Relaxed structures: B2NP

One point defect at a time was put into B2NP: B vacancy (3-fold site); P vacancy. The perfect cell has 36 atoms. Its lattice was held, and the atoms relaxed.

A neutral B vacancy (3-fold site) in B2NP (P3m1), 36-atom cell, relaxed in r2SCAN (VASP):
{"group": "R3m", "cell": {"a": 8.671, "c": 14.571}, "sites": [["B", "3a", 0, 0, 0.0437], ["B", "3a", 0, 0, 0.3803], ["B", "9b", 0.1014, 0.5507, 0.2406], ["B", "9b", 0.1072, 0.2143, 0.9045], ["B", "9b", 0.111, 0.222, 0.2398], ["B", "18c", 0.0191, 0.3452, 0.7103], ["N", "9b", 0.0612, 0.5306, 0.3401], ["N", "9b", 0.1093, 0.2185, 0.0114], ["N", "9b", 0.1096, 0.2191, 0.3453], ["P", "3a", 0, 0, 0.1801], ["P", "3a", 0, 0, 0.521], ["P", "3a", 0, 0, 0.8347], ["P", "18c", 0.0036, 0.3342, 0.8453]]}

A neutral P vacancy in B2NP (P3m1), 36-atom cell, spin-polarized, relaxed in r2SCAN (VASP):
{"group": "R3m", "cell": {"a": 8.671, "c": 14.571}, "sites": [["B", "3a", 0, 0, 0.0497], ["B", "3a", 0, 0, 0.3778], ["B", "3a", 0, 0, 0.7063], ["B", "9b", 0.091, 0.1819, 0.905], ["B", "9b", 0.1094, 0.5547, 0.9014], ["B", "9b", 0.1104, 0.2207, 0.5665], ["B", "18c", 0.001, 0.3291, 0.7119], ["N", "9b", 0.1082, 0.2163, 0.0128], ["N", "9b", 0.109, 0.5545, 0.0106], ["N", "9b", 0.1099, 0.2199, 0.6762], ["P", "3a", 0, 0, 0.1833], ["P", "3a", 0, 0, 0.5117], ["P", "18c", 0.0126, 0.3453, 0.5142]]}

A neutral P vacancy in B2NP (P3m1), 36-atom cell, spin-polarized, relaxed in PBEsol (GPAW):
{"group": "R3m", "cell": {"a": 8.629, "c": 14.561}, "sites": [["B", "3a", 0, 0, 0.0376], ["B", "3a", 0, 0, 0.3834], ["B", "3a", 0, 0, 0.7102], ["B", "9b", 0.0858, 0.1715, 0.2383], ["B", "9b", 0.1089, 0.5545, 0.2356], ["B", "9b", 0.1105, 0.2209, 0.9007], ["B", "18c", 0.0009, 0.3299, 0.0447], ["N", "9b", 0.1079, 0.2158, 0.3464], ["N", "9b", 0.1093, 0.5546, 0.3442], ["N", "9b", 0.1095, 0.2191, 0.01], ["P", "3a", 0, 0, 0.5169], ["P", "3a", 0, 0, 0.8443], ["P", "18c", 0.0003, 0.3198, 0.1806]]}
